Relaxed structures: HfNbN2

In HfNbN2, every Nb atom was replaced by V, Zr or Ta. Each began in the structure of HfNbN2, and the atoms and the lattice relaxed within its symmetry.

HfNbN2 (P4/mmm), unstable to distortion according to a learned potential, relaxed in PBE (VASP):
{"group": "P4/mmm", "cell": {"a": 3.165, "c": 4.485}, "sites": [["Hf", "1c", 0.5, 0.5, 0], ["N", "1a", 0, 0, 0], ["N", "1d", 0.5, 0.5, 0.5], ["Nb", "1b", 0, 0, 0.5]]}

HfVN2 (P4/mmm), spin-polarized, not the ground state, unstable to distortion according to a learned potential, relaxed in PBE (VASP):
{"group": "P4/mmm", "cell": {"a": 3.099, "c": 4.391}, "sites": [["Hf", "1c", 0.5, 0.5, 0], ["N", "1a", 0, 0, 0], ["N", "1d", 0.5, 0.5, 0.5], ["V", "1b", 0, 0, 0.5]]}

HfVN2 (P4/mmm), spin-polarized, not the ground state, unstable to distortion according to a learned potential, relaxed in r2SCAN (VASP) (doubtful):
{"group": "P4/mmm", "cell": {"a": 3.106, "c": 4.403}, "sites": [["Hf", "1c", 0.5, 0.5, 0], ["N", "1a", 0, 0, 0], ["N", "1d", 0.5, 0.5, 0.5], ["V", "1b", 0, 0, 0.5]]}

HfTaN2 (P4/mmm), unstable to distortion according to a learned potential, relaxed in PBE (VASP):
{"group": "P4/mmm", "cell": {"a": 3.164, "c": 4.475}, "sites": [["Hf", "1c", 0.5, 0.5, 0], ["N", "1a", 0, 0, 0], ["N", "1d", 0.5, 0.5, 0.5], ["Ta", "1b", 0, 0, 0.5]]}

HfTaN2 (P4/mmm), unstable to distortion according to a learned potential, relaxed in r2SCAN (VASP):
{"group": "P4/mmm", "cell": {"a": 3.149, "c": 4.459}, "sites": [["Hf", "1c", 0.5, 0.5, 0], ["N", "1a", 0, 0, 0], ["N", "1d", 0.5, 0.5, 0.5], ["Ta", "1b", 0, 0, 0.5]]}

HfVN2 (P4/mmm), held on the lattice of HfNbN2, spin-polarized, relaxed in PBE (VASP):
{"group": "P4/mmm", "cell": {"a": 3.165, "c": 4.485}, "sites": [["Hf", "1c", 0.5, 0.5, 0], ["N", "1a", 0, 0, 0], ["N", "1d", 0.5, 0.5, 0.5], ["V", "1b", 0, 0, 0.5]]}

HfVN2 (P4/mmm), held on the lattice of HfNbN2, spin-polarized, relaxed in r2SCAN (VASP):
{"group": "P4/mmm", "cell": {"a": 3.165, "c": 4.491}, "sites": [["Hf", "1c", 0.5, 0.5, 0], ["N", "1a", 0, 0, 0], ["N", "1d", 0.5, 0.5, 0.5], ["V", "1b", 0, 0, 0.5]]}
